CoPdMnNi (R3m)

This crystal was built from CoPdNi2 (R-3m) by making a 1 + 1 superlattice of Ni and Mn (0001) planes.

PBEsol: plane-wave DFT, gave the structure
HSE06: hybrid DFT, relaxed for itself
SevenNet-l3i5: machine-learned potential, relaxed for itself
r2SCAN: meta-GGA DFT, relaxed for itself

Computing times, on virtual CPUs of a shared AMD EPYC server
Method | k-points | One run
PBEsol | 15×15×15 | 2.8 min on 1 CPU
r2SCAN | 15×15×15 | 2.6 min on 1 CPU
HSE06 | 14×14×14 | 2.6 min on 16 CPUs
SevenNet-l3i5 | n/a | under 1 s on 1 CPU
PBEsol+DMFT (w2dynamics) | 16×16×16 | not given
One run is the wall time to compute the 4-atom cell from scratch, at fixed geometry with those k-points, plus any analysis of its bands, orbitals and charges, which differs between methods. DMFT's k-points and times are for primitive cells, which can have fewer atoms, and one run covers its bands and all the iterations of its loop.

The formation energy's elemental references include antiferromagnetic fcc Mn. HSE06 tends to make a metal's bands too wide and its moments too large, so a GGA is often nearer to measurement. The density of states is a broadened average over interpolated bands, and can be 20% or more from the value at the Fermi level itself. The spins were started parallel, and another order may lie lower.

Property | Method and value
Formation energy (eV/atom) | SevenNet-l3i5 gives 0.137
Spin moment per atom (μB) | HSE06 gives 1.88, r2SCAN gives 1.70
Volume per atom (Å³) | SevenNet-l3i5 gives 12.63
Bulk modulus (GPa) | SevenNet-l3i5 gives 154
Density of states within 0.4 eV of E_F (states/eV per atom) | HSE06 gives 0.26, r2SCAN gives 0.83

Dynamical mean-field theory (PBEsol+DMFT in w2dynamics; U = 7.3 eV and J = 0.88 eV on Co d; U = 6 eV and J = 0.76 eV on Mn d; U = 8.5 eV and J = 0.93 eV on Ni d; U = 5.1 eV and J = 0.7 eV on Pd d) describes the paramagnet at 600 K. Such results depend on U and J. The paramagnet is a bad metal, in which d electrons of Mn scatter too strongly to form quasiparticles, so it has no mass enhancement. It has unscreened d moments of up to 2.7 μB.

At 0 K, PBEsol finds no imaginary vibration at the zone centre, though SevenNet-l3i5 finds it unstable, with imaginary vibration in a supercell of 64 atoms (down to 53i cm⁻¹). In PBEsol it is unstable against its elements.

data_CoPdMnNi
_symmetry_space_group_name_H-M 'R3m'
_symmetry_Int_Tables_number 160
_cell_length_a 2.544
_cell_length_b 2.544
_cell_length_c 24.656
_cell_angle_alpha 90
_cell_angle_beta 90
_cell_angle_gamma 120
loop_
_atom_site_label
_atom_site_fract_x
_atom_site_fract_y
_atom_site_fract_z
Co1 0 0 0.9986
Mn1 0 0 0.2557
Ni1 0 0 0.7451
Pd1 0 0 0.5006